Relaxed structures: ZnO

In ZnO, every Zn atom was replaced by Mg, Cu or Cd. Each began in the structure of ZnO, and the atoms and the lattice relaxed within its symmetry.

MgO (F-43m), relaxed in PBEsol (Quantum ESPRESSO):
{"group": "F-43m", "cell": {"a": 4.574}, "sites": [["Mg", "4a", 0, 0, 0], ["O", "4d", 0.25, 0.25, 0.75]]}

CuO (F-43m), relaxed in PBEsol (Quantum ESPRESSO):
{"group": "F-43m", "cell": {"a": 4.453}, "sites": [["Cu", "4a", 0, 0, 0], ["O", "4d", 0.25, 0.25, 0.75]]}

CdO (F-43m), relaxed in PBEsol (Quantum ESPRESSO):
{"group": "F-43m", "cell": {"a": 5.067}, "sites": [["Cd", "4a", 0, 0, 0], ["O", "4d", 0.25, 0.25, 0.75]]}

MgO (F-43m), held on the lattice of ZnO, relaxed in PBEsol (Quantum ESPRESSO):
{"group": "F-43m", "cell": {"a": 4.55}, "sites": [["Mg", "4a", 0, 0, 0], ["O", "4d", 0.25, 0.25, 0.75]]}

MgO (F-43m), held on the lattice of ZnO, relaxed in r2SCAN (VASP):
{"group": "F-43m", "cell": {"a": 4.562}, "sites": [["Mg", "4a", 0, 0, 0], ["O", "4d", 0.25, 0.25, 0.75]]}
